Li6CuGa (P-6m2)

This crystal was built from Li6CuAl (P-6m2; itself made from Li3Zn by substitution) by replacing Al by Ga.

How was it computed?
The geometry is from r2SCAN (VASP, 520 eV cutoff) under symmetry constraints. Values from the machine-learned potential PET-OMAD-S and optB88-vdW (VASP) follow a separate relaxation.

Computing times, on virtual CPUs of a shared Intel Xeon server
Method | k-points | One run
r2SCAN (VASP) | 8×8×8 | not given
r2SCAN (GPAW) | 8×8×8 | 3 min on 2 CPUs
optB88-vdW (VASP) | 8×8×8 | not given
r2SCAN+D3(BJ) (VASP) | 8×8×8 | not given
PET-OMAD-S | n/a | under 1 s on 1 CPU
One run is the wall time to compute the 8-atom cell from scratch, at fixed geometry with those k-points, plus any analysis of its bands, orbitals and charges, which differs between methods.

The density of states is a broadened average over interpolated bands, and can be 20% or more from the value at the Fermi level itself.

Where are the atoms?
{"space_group": "P-6m2 (No. 187)", "abc_angstrom": [5.593, 5.593, 4.584], "angles": [90, 90, 120], "sites": [["Li", "3k", 0.3473, 0.1736, 0.5], ["Li", "3j", 0.1738, 0.3477, 0], ["Ga", "1e", 0.6667, 0.3333, 0], ["Cu", "1d", 0.3333, 0.6667, 0.5]]}

What is known of its stability?
At 0 K, local-orbital LDA in the program SIESTA finds no imaginary vibration at the zone centre.

What does the calculation predict?
Formation energy (eV/atom): r2SCAN gives −0.080, PET-OMAD-S gives −0.068
Volume per atom (Å³): r2SCAN gives 15.52, PET-OMAD-S gives 15.45, optB88-vdW gives 15.91
Bulk modulus (GPa): PET-OMAD-S gives 24
Density of states at E_F (states/eV per atom): r2SCAN gives 0.35, optB88-vdW gives 0.38
Highest phonon at Γ (cm⁻¹): PET-OMAD-S gives 428

It has no band gap in r2SCAN. In GPAW, r2SCAN gives a volume per atom of 16.08 Å³.